Relaxed structures: Cu2ZnO4

In Cu2ZnO4, one Zn atom in 4 was replaced by Ga or In. All runs used one cell of 28 atoms, in which the atoms and the lattice relaxed.

Cu2ZnO4 (Fddd), relaxed in PBEsol (VASP):
{"group": "Fddd", "origin": 2, "cell": {"a": 7.661, "b": 7.662, "c": 10.392}, "sites": [["Cu", "16c", 0, 0, 0], ["O", "32h", 0.0105, 0.0106, 0.2497], ["Zn", "8b", 0.125, 0.125, 0.625]]}

Ga substituting for Zn in Cu2ZnO4 (Fddd), 1 in 4, relaxed in PBEsol (VASP):
{"group": "C222", "cell": {"a": 7.685, "b": 10.34, "c": 7.661}, "sites": [["Cu", "8l", 0.1241, 0.1232, 0.3739], ["Cu", "8l", 0.1259, 0.3777, 0.1238], ["Ga", "2a", 0, 0, 0], ["O", "8l", 0.1131, 0.3745, 0.8838], ["O", "8l", 0.1151, 0.1239, 0.6139], ["O", "8l", 0.1319, 0.1177, 0.1304], ["O", "8l", 0.1366, 0.3749, 0.3636], ["Zn", "2c", 0, 0.5, 0.5], ["Zn", "4k", 0.25, 0.25, 0.7471]]}

In substituting for Zn in Cu2ZnO4 (Fddd), 1 in 4, relaxed in PBEsol (VASP):
{"group": "C222", "cell": {"a": 7.729, "b": 10.56, "c": 7.661}, "sites": [["Cu", "8l", 0.1208, 0.3732, 0.1276], ["Cu", "8l", 0.1274, 0.1273, 0.3795], ["In", "2a", 0, 0, 0], ["O", "8l", 0.1117, 0.1251, 0.6192], ["O", "8l", 0.1168, 0.3747, 0.8863], ["O", "8l", 0.1338, 0.3742, 0.3687], ["O", "8l", 0.1406, 0.133, 0.1389], ["Zn", "2c", 0, 0.5, 0.5], ["Zn", "4k", 0.25, 0.25, 0.7486]]}
